Relaxed structures: LaSnO

In LaSnO, a fraction x of the Sn atoms was replaced by Pb. Every composition used one cell of 12 atoms with 4 of these sites, and the atoms and the lattice relaxed.

LaSnO (P4/nmm), relaxed in r2SCAN (our DFT code):
{"group": "P4/nmm", "origin": 2, "cell": {"a": 4.086, "c": 8.429}, "sites": [["La", "2c", 0.25, 0.25, 0.8566], ["O", "2a", 0.25, 0.75, 0], ["Sn", "2c", 0.25, 0.25, 0.429]]}

LaSnO (P4/nmm), relaxed in rev-vdW-DF2 (VASP):
{"group": "P4/nmm", "origin": 2, "cell": {"a": 4.081, "c": 8.355}, "sites": [["La", "2c", 0.25, 0.25, 0.8556], ["O", "2a", 0.25, 0.75, 0], ["Sn", "2c", 0.25, 0.25, 0.4256]]}

LaSnO (P4/nmm), relaxed in r2SCAN+rVV10 (our DFT code):
{"group": "P4/nmm", "origin": 2, "cell": {"a": 4.065, "c": 8.387}, "sites": [["La", "2c", 0.25, 0.25, 0.8555], ["O", "2a", 0.25, 0.75, 0], ["Sn", "2c", 0.25, 0.25, 0.428]]}

LaSnO (P4/nmm), relaxed in TM (VASP):
{"group": "P4/nmm", "origin": 2, "cell": {"a": 4.044, "c": 8.363}, "sites": [["La", "2c", 0.25, 0.25, 0.8537], ["O", "2a", 0.25, 0.75, 0], ["Sn", "2c", 0.25, 0.25, 0.428]]}

LaSnO (P4/nmm), relaxed in HISS (our DFT code):
{"group": "P4/nmm", "origin": 2, "cell": {"a": 4.062, "c": 8.443}, "sites": [["La", "2c", 0.25, 0.25, 0.8572], ["O", "2a", 0.25, 0.75, 0], ["Sn", "2c", 0.25, 0.25, 0.4292]]}

La4Sn3PbO4 (I4mm), relaxed in PBEsol (our DFT code):
{"group": "I4mm", "cell": {"a": 5.742, "c": 16.656}, "sites": [["La", "2a", 0, 0, 0.3222], ["La", "2a", 0, 0, 0.8218], ["La", "4b", 0, 0.5, 0.1786], ["O", "8c", 0.2498, 0.2498, 0.2499], ["Pb", "2a", 0, 0, 0.0385], ["Sn", "2a", 0, 0, 0.536], ["Sn", "4b", 0, 0.5, 0.4624]]}

La4Sn3PbO4 (I4mm), relaxed in rev-vdW-DF2 (VASP):
{"group": "I4mm", "cell": {"a": 5.801, "c": 16.693}, "sites": [["La", "2a", 0, 0, 0.3222], ["La", "2a", 0, 0, 0.8217], ["La", "4b", 0, 0.5, 0.1786], ["O", "8c", 0.2498, 0.2498, 0.2499], ["Pb", "2a", 0, 0, 0.0392], ["Sn", "2a", 0, 0, 0.5368], ["Sn", "4b", 0, 0.5, 0.4617]]}

La4Sn3PbO4 (I4mm), relaxed in TM (VASP):
{"group": "I4mm", "cell": {"a": 5.756, "c": 16.712}, "sites": [["La", "2a", 0, 0, 0.3231], ["La", "2a", 0, 0, 0.8227], ["La", "4b", 0, 0.5, 0.1779], ["O", "8c", 0.2499, 0.2499, 0.25], ["Pb", "2a", 0, 0, 0.039], ["Sn", "2a", 0, 0, 0.5351], ["Sn", "4b", 0, 0.5, 0.4622]]}

La4Sn3PbO4 (I4mm), relaxed in HISS (our DFT code):
{"group": "I4mm", "cell": {"a": 5.778, "c": 16.873}, "sites": [["La", "2a", 0, 0, 0.3213], ["La", "2a", 0, 0, 0.8209], ["La", "4b", 0, 0.5, 0.1794], ["O", "8c", 0.2498, 0.2498, 0.2499], ["Pb", "2a", 0, 0, 0.0372], ["Sn", "2a", 0, 0, 0.5348], ["Sn", "4b", 0, 0.5, 0.4638]]}

La2SnPbO2 (P4mm), relaxed in r2SCAN (our DFT code):
{"group": "P4mm", "cell": {"a": 4.127, "c": 8.412}, "sites": [["La", "1a", 0, 0, 0.8599], ["La", "1b", 0.5, 0.5, 0.1425], ["O", "2c", 0, 0.5, 0.9994], ["Pb", "1b", 0.5, 0.5, 0.5743], ["Sn", "1a", 0, 0, 0.4245]]}

La2SnPbO2 (P4mm), relaxed in PBEsol (our DFT code):
{"group": "P4mm", "cell": {"a": 4.079, "c": 8.327}, "sites": [["La", "1a", 0, 0, 0.8588], ["La", "1b", 0.5, 0.5, 0.1435], ["O", "2c", 0, 0.5, 0.9996], ["Pb", "1b", 0.5, 0.5, 0.5761], ["Sn", "1a", 0, 0, 0.4223]]}

La2SnPbO2 (P4mm), relaxed in rev-vdW-DF2 (VASP):
{"group": "P4mm", "cell": {"a": 4.12, "c": 8.346}, "sites": [["La", "1a", 0, 0, 0.8588], ["La", "1b", 0.5, 0.5, 0.1434], ["O", "2c", 0, 0.5, 0.9995], ["Pb", "1b", 0.5, 0.5, 0.5777], ["Sn", "1a", 0, 0, 0.4211]]}

La2SnPbO2 (P4mm), relaxed in r2SCAN+rVV10 (our DFT code):
{"group": "P4mm", "cell": {"a": 4.107, "c": 8.364}, "sites": [["La", "1a", 0, 0, 0.8585], ["La", "1b", 0.5, 0.5, 0.1435], ["O", "2c", 0, 0.5, 0.9994], ["Pb", "1b", 0.5, 0.5, 0.5753], ["Sn", "1a", 0, 0, 0.4239]]}

La2SnPbO2 (P4mm), relaxed in TM (VASP):
{"group": "P4mm", "cell": {"a": 4.093, "c": 8.346}, "sites": [["La", "1a", 0, 0, 0.8575], ["La", "1b", 0.5, 0.5, 0.145], ["O", "2c", 0, 0.5, 0.9995], ["Pb", "1b", 0.5, 0.5, 0.5768], ["Sn", "1a", 0, 0, 0.4217]]}

La2SnPbO2 (P4mm), relaxed in HISS (our DFT code):
{"group": "P4mm", "cell": {"a": 4.105, "c": 8.432}, "sites": [["La", "1a", 0, 0, 0.8603], ["La", "1b", 0.5, 0.5, 0.1418], ["O", "2c", 0, 0.5, 0.9995], ["Pb", "1b", 0.5, 0.5, 0.5736], ["Sn", "1a", 0, 0, 0.4254]]}

La2SnPbO2 (P4mm), relaxed in HSE06 (our DFT code):
{"group": "P4mm", "cell": {"a": 4.111, "c": 8.432}, "sites": [["La", "1a", 0, 0, 0.8608], ["La", "1b", 0.5, 0.5, 0.1417], ["O", "2c", 0, 0.5, 0.9995], ["Pb", "1b", 0.5, 0.5, 0.5741], ["Sn", "1a", 0, 0, 0.4244]]}

La4SnPb3O4 (I4mm), relaxed in rev-vdW-DF2 (VASP):
{"group": "I4mm", "cell": {"a": 5.848, "c": 16.699}, "sites": [["La", "2a", 0, 0, 0.1794], ["La", "2a", 0, 0, 0.68], ["La", "4b", 0, 0.5, 0.3209], ["O", "8c", 0.2498, 0.2498, 0.2499], ["Pb", "2a", 0, 0, 0.4589], ["Pb", "4b", 0, 0.5, 0.0398], ["Sn", "2a", 0, 0, 0.9607]]}

La4SnPb3O4 (I4mm), relaxed in TM (VASP):
{"group": "I4mm", "cell": {"a": 5.814, "c": 16.695}, "sites": [["La", "2a", 0, 0, 0.1787], ["La", "2a", 0, 0, 0.6793], ["La", "4b", 0, 0.5, 0.3216], ["O", "8c", 0.2498, 0.2498, 0.2498], ["Pb", "2a", 0, 0, 0.459], ["Pb", "4b", 0, 0.5, 0.0395], ["Sn", "2a", 0, 0, 0.9615]]}

La4SnPb3O4 (I4mm), relaxed in HISS (our DFT code):
{"group": "I4mm", "cell": {"a": 5.829, "c": 16.861}, "sites": [["La", "2a", 0, 0, 0.1801], ["La", "2a", 0, 0, 0.6806], ["La", "4b", 0, 0.5, 0.3202], ["O", "8c", 0.2498, 0.2498, 0.2499], ["Pb", "2a", 0, 0, 0.4609], ["Pb", "4b", 0, 0.5, 0.0377], ["Sn", "2a", 0, 0, 0.9631]]}

LaPbO (P4/nmm), relaxed in r2SCAN (our DFT code):
{"group": "P4/nmm", "origin": 2, "cell": {"a": 4.16, "c": 8.411}, "sites": [["La", "2c", 0.25, 0.25, 0.8606], ["O", "2a", 0.25, 0.75, 0], ["Pb", "2c", 0.25, 0.25, 0.4214]]}

LaPbO (P4/nmm), relaxed in PBEsol (our DFT code):
{"group": "P4/nmm", "origin": 2, "cell": {"a": 4.112, "c": 8.339}, "sites": [["La", "2c", 0.25, 0.25, 0.8598], ["O", "2a", 0.25, 0.75, 0], ["Pb", "2c", 0.25, 0.25, 0.4192]]}

LaPbO (P4/nmm), relaxed in rev-vdW-DF2 (VASP):
{"group": "P4/nmm", "origin": 2, "cell": {"a": 4.151, "c": 8.356}, "sites": [["La", "2c", 0.25, 0.25, 0.8598], ["O", "2a", 0.25, 0.75, 0], ["Pb", "2c", 0.25, 0.25, 0.4184]]}

LaPbO (P4/nmm), relaxed in r2SCAN+rVV10 (our DFT code):
{"group": "P4/nmm", "origin": 2, "cell": {"a": 4.139, "c": 8.356}, "sites": [["La", "2c", 0.25, 0.25, 0.8593], ["O", "2a", 0.25, 0.75, 0], ["Pb", "2c", 0.25, 0.25, 0.4207]]}

LaPbO (P4/nmm), relaxed in TM (VASP):
{"group": "P4/nmm", "origin": 2, "cell": {"a": 4.129, "c": 8.351}, "sites": [["La", "2c", 0.25, 0.25, 0.8585], ["O", "2a", 0.25, 0.75, 0], ["Pb", "2c", 0.25, 0.25, 0.4187]]}

LaPbO (P4/nmm), relaxed in HISS (our DFT code):
{"group": "P4/nmm", "origin": 2, "cell": {"a": 4.138, "c": 8.432}, "sites": [["La", "2c", 0.25, 0.25, 0.8611], ["O", "2a", 0.25, 0.75, 0], ["Pb", "2c", 0.25, 0.25, 0.4224]]}

LaPbO (P4/nmm), relaxed in HSE06 (our DFT code):
{"group": "P4/nmm", "origin": 2, "cell": {"a": 4.145, "c": 8.435}, "sites": [["La", "2c", 0.25, 0.25, 0.8615], ["O", "2a", 0.25, 0.75, 0], ["Pb", "2c", 0.25, 0.25, 0.4217]]}
